Relaxed structures: Ga2AlAs3

Biaxial strain was applied to Ga2AlAs3 in the (110) plane. Positive strain is tensile. Indices refer to the conventional cell of the ordered crystal (P-4m2). On the cubic axes of the simpler crystal in which Al and Ga aren't told apart, (110) is of the type {100}. The atoms and the rest of the lattice relaxed, so that the only stress is the imposed one.

Ga2AlAs3 (P-4m2), relaxed in PBEsol (GPAW):
{"group": "P-4m2", "cell": {"a": 4.026, "c": 17.038}, "sites": [["Al", "2f", 0.5, 0.5, 0.1666], ["As", "2g", 0, 0.5, 0.2495], ["As", "2g", 0, 0.5, 0.5834], ["As", "2g", 0, 0.5, 0.9163], ["Ga", "1a", 0, 0, 0], ["Ga", "1c", 0.5, 0.5, 0.5], ["Ga", "2e", 0, 0, 0.3333]]}

Ga2AlAs3 (P-4m2), +1.5% biaxial strain in the (110) plane, relaxed in PBEsol (GPAW):
{"group": "C222", "cell": {"a": 5.61, "b": 5.778, "c": 17.294}, "sites": [["Al", "4j", 0, 0.5, 0.1666], ["As", "4k", 0.25, 0.25, 0.2496], ["As", "4k", 0.25, 0.25, 0.5833], ["As", "4k", 0.25, 0.25, 0.9163], ["Ga", "2a", 0, 0, 0], ["Ga", "2c", 0, 0.5, 0.5], ["Ga", "4i", 0, 0, 0.3333]]}

Ga2AlAs3 (P-4m2), +3% biaxial strain in the (110) plane, relaxed in PBEsol (GPAW):
{"group": "C222", "cell": {"a": 5.524, "b": 5.864, "c": 17.549}, "sites": [["Al", "4j", 0, 0.5, 0.1666], ["As", "4k", 0.25, 0.25, 0.2496], ["As", "4k", 0.25, 0.25, 0.5833], ["As", "4k", 0.25, 0.25, 0.9164], ["Ga", "2a", 0, 0, 0], ["Ga", "2c", 0, 0.5, 0.5], ["Ga", "4i", 0, 0, 0.3333]]}

Ga2AlAs3 (P-4m2), +4.5% biaxial strain in the (110) plane, relaxed in PBEsol (GPAW):
{"group": "C222", "cell": {"a": 5.435, "b": 5.949, "c": 17.805}, "sites": [["Al", "4j", 0, 0.5, 0.1666], ["As", "4k", 0.25, 0.25, 0.2496], ["As", "4k", 0.25, 0.25, 0.5834], ["As", "4k", 0.25, 0.25, 0.9164], ["Ga", "2a", 0, 0, 0], ["Ga", "2c", 0, 0.5, 0.5], ["Ga", "4i", 0, 0, 0.3333]]}

Ga2AlAs3 (P-4m2), +4.5% biaxial strain in the (110) plane, other dimensions held, relaxed in PBEsol (GPAW):
{"group": "C222", "cell": {"a": 5.693, "b": 5.949, "c": 17.805}, "sites": [["Al", "4j", 0, 0.5, 0.1666], ["As", "4k", 0.25, 0.25, 0.2495], ["As", "4k", 0.25, 0.25, 0.5834], ["As", "4k", 0.25, 0.25, 0.9163], ["Ga", "2a", 0, 0, 0], ["Ga", "2c", 0, 0.5, 0.5], ["Ga", "4i", 0, 0, 0.3332]]}
